Monoclinic Sr2IrCdIn from first principles

Sr2IrCdIn was modelled from Sr2IrGa2 (C2/m) by replacing Ga by Cd, then replacing 50% of the Cd by In in an ordered pattern.

Method
Structure relaxed by r2SCAN in our DFT code. Relaxed separately: the hybrid HSE06 (our DFT code), PBEsol (our DFT code) and the machine-learned potential MACE-MPA-0.

Computing times, on virtual CPUs of a shared Intel Xeon server
Method | k-points | One run
r2SCAN (our DFT code) | 7×7×3 | 6 min on 4 CPUs
r2SCAN (VASP) | 7×7×3 | not given
PBEsol (our DFT code) | 7×7×3 | 4.1 min on 2 CPUs
r2SCAN+SOC (our DFT code) | 7×7×3 | 14 min on 4 CPUs
HSE06 (our DFT code) | 7×7×3 | 4 min on 16 CPUs
HSE12s (our DFT code) | 7×7×3 | 4.3 min on 16 CPUs
MACE-MPA-0 | n/a | under 1 s on 1 CPU
One run is the wall time to compute the 10-atom cell from scratch, at fixed geometry with those k-points, plus any analysis of its bands, orbitals and charges, which differs between methods.

HSE06 tends to make a metal's bands too wide and its moments too large, so a GGA is often nearer to measurement. The density of states is a broadened average over interpolated bands, and can be 20% or more from the value at the Fermi level itself.

Structure
The crystal is monoclinic (Cm). Its primitive cell in extended XYZ format, in Å:
10
Lattice="5.9082 -2.1951 0.0896 5.9082 2.1951 0.0896 -5.0052 0 11.0176" pbc="T T T"
Cd -0.969 0 10.467
Cd 4.179 0 4.337
In 7.86 0 0.712
In 2.599 0 6.846
Sr -0.734 0 1.782
Sr 7.588 0 9.42
Sr -0.836 0 7.074
Sr 7.64 0 4.19
Ir 2.744 0 2
Ir 3.985 0 9.156

Stability
At 0 K, MACE-MPA-0 finds no imaginary vibration in a supercell of 40 atoms. Its r2SCAN energy of mixing from Sr2IrCd2 and Sr2IrIn2 in the C2/m structure is +6 meV/atom.

Properties
Property | Method and value
Formation energy (eV/atom) | r2SCAN gives −0.385, HSE06 gives −0.326, PBEsol gives −0.293, MACE-MPA-0 gives −0.331
Volume per atom (Å³) | r2SCAN gives 28.77, HSE06 gives 29.15, PBEsol gives 27.73, MACE-MPA-0 gives 29.28
Bulk modulus (GPa) | MACE-MPA-0 gives 36
Density of states within 0.4 eV of E_F (states/eV per atom) | r2SCAN gives 0.59, HSE06 gives 0.52, PBEsol gives 0.62

It has no band gap in r2SCAN. It has none in HSE06 or HSE12s either.